Relaxed structures: Ga6Al2P5As3

One point defect at a time was put into Ga6Al2P5As3: Ga vacancy (site 3 of 6); P interstitial. The perfect cell has 32 atoms. Its lattice was held, and the atoms relaxed.

Ga6Al2P5As3 (Pm), relaxed in r2SCAN (our DFT code):
{"group": "Pm", "cell": {"a": 6.761, "b": 3.904, "c": 12.862, "beta": 90.0}, "sites": [["Al", "1a", 0.3404, 0, 0.7517], ["Al", "1b", 0.1672, 0.5, 0.9933], ["As", "1a", 0.3354, 0, 0.4363], ["As", "1b", 0.1642, 0.5, 0.1837], ["As", "1b", 0.1646, 0.5, 0.6883], ["Ga", "1a", 0.3395, 0, 0.2469], ["Ga", "1a", 0.6683, 0, 0.0015], ["Ga", "1a", 0.673, 0, 0.5033], ["Ga", "1b", 0.1592, 0.5, 0.4982], ["Ga", "1b", 0.8259, 0.5, 0.7531], ["Ga", "1b", 0.8266, 0.5, 0.252], ["P", "1a", 0.3375, 0, 0.9365], ["P", "1a", 0.6683, 0, 0.1871], ["P", "1a", 0.6684, 0, 0.6885], ["P", "1b", 0.8303, 0.5, 0.4378], ["P", "1b", 0.8311, 0.5, 0.9378]]}

Ga6Al2P5As3 (Pm), relaxed in PBEsol (our DFT code):
{"group": "Pm", "cell": {"a": 6.752, "b": 3.896, "c": 12.83, "beta": 90.0}, "sites": [["Al", "1a", 0.3409, 0, 0.2483], ["Al", "1b", 0.1673, 0.5, 0.0073], ["As", "1a", 0.3357, 0, 0.5637], ["As", "1b", 0.1637, 0.5, 0.8164], ["As", "1b", 0.1639, 0.5, 0.3117], ["Ga", "1a", 0.3396, 0, 0.7534], ["Ga", "1a", 0.6689, 0, 0.9982], ["Ga", "1a", 0.6732, 0, 0.4966], ["Ga", "1b", 0.1588, 0.5, 0.502], ["Ga", "1b", 0.8252, 0.5, 0.2467], ["Ga", "1b", 0.8263, 0.5, 0.7478], ["P", "1a", 0.3386, 0, 0.0633], ["P", "1a", 0.6685, 0, 0.8128], ["P", "1a", 0.6689, 0, 0.3116], ["P", "1b", 0.8299, 0.5, 0.5621], ["P", "1b", 0.8307, 0.5, 0.0621]]}

Ga6Al2P5As3 (Pm), relaxed in LDA (CP2K):
{"group": "Pm", "cell": {"a": 6.701, "b": 3.87, "c": 12.748, "beta": 90.03}, "sites": [["Al", "1a", 0.1675, 0, 0.0071], ["Al", "1b", 0.3407, 0.5, 0.2485], ["As", "1a", 0.164, 0, 0.8165], ["As", "1a", 0.1646, 0, 0.3116], ["As", "1b", 0.3353, 0.5, 0.5637], ["Ga", "1a", 0.1585, 0, 0.5019], ["Ga", "1a", 0.8254, 0, 0.2467], ["Ga", "1a", 0.8263, 0, 0.7478], ["Ga", "1b", 0.3397, 0.5, 0.7533], ["Ga", "1b", 0.6688, 0.5, 0.9982], ["Ga", "1b", 0.673, 0.5, 0.4965], ["P", "1a", 0.8297, 0, 0.5621], ["P", "1a", 0.8312, 0, 0.0621], ["P", "1b", 0.3381, 0.5, 0.0636], ["P", "1b", 0.6686, 0.5, 0.8128], ["P", "1b", 0.6686, 0.5, 0.3115]]}

A neutral Ga vacancy (site 3 of 6) in Ga6Al2P5As3 (Pm), 32-atom cell, relaxed in r2SCAN (our DFT code):
31
Lattice="0 7.8076 0 -6.7613 3.9038 0.0002 -0.0003 -3.9038 12.8623" pbc="T T T"
P -2.27 3.928 2.395
As -5.689 5.856 2.382
P -2.27 7.783 2.395
As -5.641 9.759 2.397
Ga -1.245 1.952 3.237
Ga -4.477 3.919 3.244
Ga -1.17 5.856 3.245
Ga -4.477 7.792 3.244
P -1.325 1.952 5.594
P -1.103 5.856 5.634
As -4.499 4.022 5.683
As -4.499 7.689 5.683
Ga -5.637 1.952 6.433
Ga -2.186 -0.037 6.518
Ga -2.186 3.941 6.518
As -5.615 5.856 8.613
P -2.22 0.003 8.879
As -5.619 1.952 8.87
P -2.22 3.901 8.879
Al -4.468 -0.059 9.633
Ga -1.074 1.952 9.63
Al -4.468 3.962 9.633
Ga -1.153 -1.952 9.687
P -4.487 -0.004 12.033
P -1.118 1.952 12.038
P -4.487 3.908 12.033
P -1.146 -1.952 12.07
Al -5.635 1.952 12.773
Al -5.622 5.856 12.789
Ga -2.247 0.015 12.857
Ga -2.247 3.889 12.857

A neutral Ga vacancy (site 3 of 6) in Ga6Al2P5As3 (Pm), 32-atom cell, relaxed in PBEsol (our DFT code):
31
Lattice="0 7.7927 0 -6.7521 3.8963 -0.0001 0.0001 -3.8963 12.8298" pbc="T T T"
Ga -2.242 3.907 0.011
Ga -2.242 7.782 0.011
P -2.275 3.91 2.419
As -5.682 5.845 2.351
P -2.275 7.779 2.419
As -5.63 9.741 2.428
Ga -1.219 1.948 3.275
Ga -4.482 3.932 3.28
Ga -1.179 5.845 3.257
Ga -4.482 7.757 3.28
P -1.087 1.948 5.637
P -1.137 5.845 5.632
As -4.595 4.125 5.742
As -4.595 7.564 5.742
Ga -2.216 0.018 6.43
Ga -5.633 1.948 6.365
Ga -2.216 3.879 6.43
As -5.593 5.845 8.533
P -2.204 0.006 8.818
As -5.618 1.948 8.824
P -2.204 3.891 8.818
Ga -1.159 -1.948 9.644
Al -4.439 -0.05 9.587
Ga -1.077 1.948 9.586
Al -4.439 3.947 9.587
P -1.149 -1.948 12.034
P -4.472 -0.014 11.991
P -1.112 1.948 12.009
P -4.472 3.911 11.991
Al -5.621 1.948 12.709
Al -5.612 5.845 12.777

A neutral Ga vacancy (site 3 of 6) in Ga6Al2P5As3 (Pm), 32-atom cell, relaxed in LDA (CP2K):
31
Lattice="0 7.7396 0 -6.7013 3.8698 -0.0019 0.0036 -3.8698 12.7475" pbc="T T T"
Ga -2.226 3.88 0.011
Ga -2.226 7.729 0.011
As -5.636 5.805 2.331
P -2.257 3.883 2.404
P -2.257 7.726 2.404
As -5.584 9.675 2.409
Ga -1.167 5.805 3.236
Ga -1.206 1.935 3.256
Ga -4.447 3.907 3.262
Ga -4.447 7.703 3.262
P -1.063 1.935 5.604
P -1.127 5.805 5.596
As -4.569 4.112 5.708
As -4.569 7.497 5.708
Ga -5.586 1.935 6.319
Ga -2.2 0.019 6.386
Ga -2.2 3.851 6.386
As -5.545 5.805 8.472
P -2.187 0.006 8.76
As -5.569 1.935 8.764
P -2.187 3.864 8.76
Al -4.405 -0.051 9.522
Ga -1.066 1.935 9.525
Al -4.405 3.921 9.522
Ga -1.147 -1.935 9.581
P -4.438 -0.014 11.909
P -1.097 1.935 11.932
P -4.438 3.884 11.909
P -1.134 -1.935 11.956
Al -5.574 1.935 12.628
Al -5.564 5.805 12.695

A neutral P interstitial in Ga6Al2P5As3 (Pm), 32-atom cell, relaxed in r2SCAN (our DFT code):
33
Lattice="0 7.8076 0 -6.7613 3.9038 0.0002 -0.0003 -3.9038 12.8623" pbc="T T T"
Ga -2.218 7.736 0.04
Al -5.724 9.689 0.047
Ga -2.183 3.832 0.153
As -5.611 5.818 2.366
P -2.21 7.766 2.424
As -5.614 9.729 2.447
P -2.194 3.854 2.478
Ga -4.419 3.882 3.194
Ga -4.425 7.761 3.212
Ga -1.127 1.895 3.274
Ga -1.149 5.826 3.281
P -1.108 1.91 5.646
As -4.445 3.883 5.616
P -1.13 5.81 5.646
As -4.465 7.779 5.638
Ga -5.665 1.947 6.383
Ga -5.65 5.815 6.42
Ga -2.169 -0.04 6.476
Ga -2.173 3.854 6.512
P -2.224 -0.033 8.831
As -5.672 2.023 8.807
As -5.604 5.845 8.845
P -2.196 3.841 8.899
Al -4.475 0.082 9.563
Ga -1.179 -1.975 9.685
Ga -1.126 1.877 9.725
Al -4.422 3.907 9.679
P -5.779 -0.117 11.643
P -3.846 0.861 11.755
P -1.184 -1.971 12.077
P -1.152 1.838 12.117
P -4.458 4.01 12.061
Al -5.664 2.083 12.803

A neutral P interstitial in Ga6Al2P5As3 (Pm), 32-atom cell, relaxed in PBEsol (our DFT code):
33
Lattice="0 7.7927 0 -6.7521 3.8963 -0.0001 0.0001 -3.8963 12.8298" pbc="T T T"
Ga -2.207 7.702 0.044
Al -5.698 9.718 0.032
Ga -2.224 3.802 0.14
As -5.604 5.806 2.368
P -2.205 7.75 2.42
As -5.605 9.714 2.44
P -2.191 3.845 2.466
Ga -4.407 3.873 3.192
Ga -4.416 7.747 3.203
Ga -1.128 1.891 3.266
Ga -1.149 5.812 3.268
P -1.105 1.906 5.634
As -4.433 3.883 5.61
P -1.131 5.794 5.629
As -4.454 7.769 5.631
Ga -5.66 1.95 6.36
Ga -5.644 5.81 6.413
Ga -2.158 -0.043 6.462
Ga -2.165 3.842 6.501
P -2.199 -0.043 8.813
As -5.666 2.01 8.783
As -5.593 5.816 8.84
P -2.181 3.819 8.879
Al -4.451 0.069 9.514
Ga -1.173 -1.989 9.67
Ga -1.122 1.868 9.719
Al -4.4 3.876 9.667
P -5.835 -0.073 11.565
P -3.855 0.905 11.693
P -4.437 4.022 12.04
P -1.183 -1.986 12.05
P -1.154 1.814 12.097
Al -5.66 2.109 12.779

A neutral P interstitial in Ga6Al2P5As3 (Pm), 32-atom cell, relaxed in LDA (CP2K):
33
Lattice="0 7.7396 0 -6.7013 3.8698 -0.0019 0.0036 -3.8698 12.7475" pbc="T T T"
Ga -2.196 7.652 0.042
Al -5.656 9.646 0.032
Ga -2.202 3.772 0.142
As -5.56 5.765 2.349
P -2.188 7.698 2.403
As -5.562 9.647 2.419
P -2.172 3.819 2.451
Ga -1.118 1.879 3.246
Ga -4.372 3.846 3.169
Ga -1.14 5.773 3.247
Ga -4.383 7.694 3.18
P -1.097 1.893 5.598
As -4.401 3.855 5.571
P -1.122 5.755 5.594
As -4.422 7.716 5.591
Ga -5.617 1.936 6.32
Ga -2.143 -0.042 6.42
Ga -5.601 5.77 6.368
Ga -2.148 3.817 6.46
As -5.615 2.001 8.727
P -2.185 -0.039 8.756
P -2.165 3.798 8.824
As -5.546 5.785 8.78
Al -4.416 0.074 9.455
Ga -1.162 -1.97 9.607
Al -4.368 3.86 9.599
Ga -1.11 1.858 9.655
P -5.779 -0.084 11.492
P -3.823 0.888 11.623
P -1.165 -1.974 11.972
P -1.14 1.801 12.021
P -4.409 3.991 11.957
Al -5.61 2.086 12.697
